Crystal record: Pb2GeSn (Pmm2)

This crystal was derived from Si2GeSn (Pmm2; itself made from Si by substitution) by replacing Si by Pb.

Method
Structure relaxed by PBEsol in the program Quantum ESPRESSO. Relaxed separately: the machine-learned potential PET-MAD-S 1.6 and PBE (GPAW).

Computing times, on virtual CPUs of a shared server
Method | k-points | One run
PBEsol (Quantum ESPRESSO) | 8×8×3 | not given
PBE (GPAW) | 8×8×3 | 3.4 min on 8 CPUs
rSCAN (GPAW) | 8×8×3 | 4.1 min on 8 CPUs
PET-MAD-S 1.6 | n/a | under 1 s on 1 CPU
One run is the wall time to compute the 8-atom cell from scratch, at fixed geometry with those k-points, plus any analysis of its bands, orbitals and charges, which differs between methods.

The density of states is a broadened average over interpolated bands, and can be 20% or more from the value at the Fermi level itself.

Properties
Method | Formation energy (eV/atom) | Volume per atom (Å³) | Bulk modulus (GPa) | Density of states at E_F (states/eV per atom)
PBEsol | 0.238 | 34.86 | n/a | 0.26
PET-MAD-S 1.6 | 0.165 | 35.15 | 41 | n/a
PBE | 0.189 | 36.54 | n/a | 0.28

It has no band gap in PBEsol.

Stability
At 0 K, PET-MAD-S 1.6 finds no imaginary vibration in a supercell of 32 atoms. In PBEsol it is unstable against its elements.

Structure
{"space_group": "Pmm2 (No. 25)", "abc_angstrom": [4.561, 4.581, 13.345], "angles": [90, 90, 90], "sites": [["Pb", "1b", 0, 0.5, 0.6302], ["Pb", "1d", 0.5, 0.5, 0.4873], ["Pb", "1c", 0.5, 0, 0.8628], ["Pb", "1d", 0.5, 0.5, 0.0046], ["Ge", "1c", 0.5, 0, 0.3717], ["Ge", "1a", 0, 0, 0.746], ["Sn", "1a", 0, 0, 0.2615], ["Sn", "1b", 0, 0.5, 0.136]]}